Crystal record: Sc2O2S (C2/c)

This crystal was modelled from Bi2O2S (C2/c) by replacing Bi by Sc.

Our DFT code relaxed the cell in PBEsol, with our DFT code's soft PAW datasets, plane waves to 420 eV, Gaussian smearing of 0.02 eV. That geometry also served for the hybrid HSE06 (VASP). A copy was also relaxed with the machine-learned potential SevenNet-l3i5.

Computing times, on virtual CPUs of a shared Intel Xeon server
Method | k-points | One run
PBEsol (our DFT code) | 5×5×5 | 66 s on 1 CPU
r2SCAN (our DFT code) | 5×5×5 | 80 s on 1 CPU
PBE0 (VASP) | 3×3×3 | not given
HSE06 (VASP) | 3×3×3 | not given
SevenNet-l3i5 | n/a | 1 s on 1 CPU
One run is the wall time to compute the 10-atom cell from scratch, at fixed geometry with those k-points, plus any analysis of its bands, orbitals and charges, which differs between methods.

The cell's proportions changed by 37% as it relaxed. The formation energy's elemental references include the S8 molecule.

The crystal is monoclinic (C2/c). Its primitive cell in extended XYZ format, in Å:
10
Lattice="4.3417 -3.4142 -0.1414 4.3417 3.4142 -0.1414 -3.9472 0 4.7231" pbc="T T T"
O 1.124 0.822 0.066
O 3.612 -0.822 4.374
O 5.586 0.822 2.013
O -0.85 -0.822 2.428
S 1.381 0.875 3.401
S 3.355 -0.875 1.039
Sc -1.274 0.974 3.358
Sc 6.011 -0.974 1.082
Sc 4.037 0.974 3.444
Sc 0.699 -0.974 0.996

Sc has 4 O at 2.06 to 2.12 and 2 S at 2.66 to 2.70 Å.

Property | Method and value
Band gap (eV) | PBEsol gives 2.40, HSE06 gives 3.76
Formation energy (eV/atom) | PBEsol gives −3.066, SevenNet-l3i5 gives −2.973
Volume per atom (Å³) | PBEsol gives 13.62, SevenNet-l3i5 gives 14.16
Mean static permittivity | PBEsol gives 31.8
Bulk modulus (GPa) | PBEsol gives 142, SevenNet-l3i5 gives 120
Harmonic-mean electron mass (m_e) | PBEsol gives 1.169

In PBEsol the gap is direct; the valence edge is mainly S p and O p; the conduction edge is mainly Sc d.

A sample of this composition has been made, with a cell that fits P63/mmc (Julien-Pouzol et al., 1978).

At 0 K, PBEsol finds no imaginary vibration at the zone centre.